Computed properties of Cu2ZnSnSe2S2 (P1)

Cu2ZnSnSe2S2 was built from Cu2ZnSnS4 (I-4) by replacing 50% of the S by Se in an ordered pattern.

How was it computed?
PBEsol: plane-wave DFT (GPAW), gave the structure
HSE06+D3(BJ): hybrid DFT (VASP), at the PBEsol geometry
PET-OMAD-S+D3(BJ): machine-learned potential, relaxed for itself

Computing times, on virtual CPUs of a shared server
Method | k-points | One run
PBEsol (GPAW) | 6×6×6 | 4.1 min on 8 CPUs
MS2 (GPAW) | 6×6×6 | 15 min on 8 CPUs
HSE06+D3(BJ) (VASP) | 4×4×4 | not given
PET-OMAD-S+D3(BJ) | n/a | under 1 s on 1 CPU
One run is the wall time to compute the 8-atom cell from scratch, at fixed geometry with those k-points, plus any analysis of its bands, orbitals and charges, which differs between methods.

The formation energy's elemental references include the S8 molecule.

Where are the atoms?
The crystal is triclinic (P1). Its primitive cell in extended XYZ format, in Å:
8
Lattice="5.5215 0.0122 -3.909 5.5166 0.0072 3.9021 -5.5259 -3.9144 0.006" pbc="T T T"
Se 4.066 -2.052 0.047
Se 6.97 -0.011 -2.082
S -1.43 -1.84 -0.016
S 1.419 -3.861 2.052
Cu 5.515 -0.076 3.796
Cu 2.752 -2.034 2.074
Zn 2.759 -1.859 -2.008
Sn -0.006 -3.849 0.039

What does the calculation predict?
Method | Band gap (eV) | Formation energy (eV/atom) | Volume per atom (Å³) | Bulk modulus (GPa)
PBEsol | 0.05 | −0.431 | 21.04 | n/a
HSE06+D3(BJ) | 1.02 | n/a | n/a | n/a
PET-OMAD-S+D3(BJ) | n/a | −0.420 | 20.25 | 77

The PBEsol gap is so narrow that the bands may be crossed or inverted.

What has been measured?
The measured lattice constant a is 5.55 Å (Gurieva et al., 2020; on samples of about this composition whose sites are disordered), while PBEsol gives 5.523 Å for the parent's cell size. The measured lattice constant c is 11.123 Å (Gurieva et al., 2020; on samples of about this composition whose sites are disordered), while PBEsol gives 11.038 Å for the parent's cell size.

What is known of its stability?
At 0 K, PET-OMAD-S+D3(BJ) finds no imaginary vibration in a supercell of 64 atoms.